Relaxed structures: Sc4SnGeS2

In Sc4SnGeS2, a fraction x of the Sn atoms was replaced by Si. Every composition used one cell of 16 atoms with 2 of these sites, and the atoms and the lattice relaxed.

Sc4SnGeS2 (P2/m), relaxed in PBEsol (VASP):
{"group": "P2/m", "cell": {"a": 6.081, "b": 3.715, "c": 7.224, "beta": 108.35}, "sites": [["Ge", "1e", 0.5, 0.5, 0], ["S", "1f", 0, 0.5, 0.5], ["S", "1g", 0.5, 0, 0.5], ["Sc", "2m", 0.2561, 0, 0.7247], ["Sc", "2n", 0.2651, 0.5, 0.2905], ["Sn", "1a", 0, 0, 0]]}

Sc8SnSiGe2S4 (C2/m), relaxed in r2SCAN (VASP):
{"group": "C2/m", "cell": {"a": 13.151, "b": 7.597, "c": 7.752, "beta": 124.41}, "sites": [["Ge", "4e", 0.25, 0.25, 0], ["S", "2c", 0, 0, 0.5], ["S", "2d", 0, 0.5, 0.5], ["S", "4f", 0.25, 0.25, 0.5], ["Sc", "4i", 0.2423, 0, 0.7413], ["Sc", "4i", 0.2483, 0, 0.2465], ["Sc", "8j", 0.0006, 0.242, 0.258], ["Si", "2a", 0, 0, 0], ["Sn", "2b", 0, 0.5, 0]]}

Sc4SiGeS2 (P2/m), relaxed in PBEsol (VASP):
{"group": "P2/m", "cell": {"a": 6.402, "b": 3.697, "c": 6.62, "beta": 108.8}, "sites": [["Ge", "1e", 0.5, 0.5, 0], ["S", "1f", 0, 0.5, 0.5], ["S", "1g", 0.5, 0, 0.5], ["Sc", "2m", 0.247, 0, 0.7445], ["Sc", "2n", 0.2503, 0.5, 0.2547], ["Si", "1a", 0, 0, 0]]}
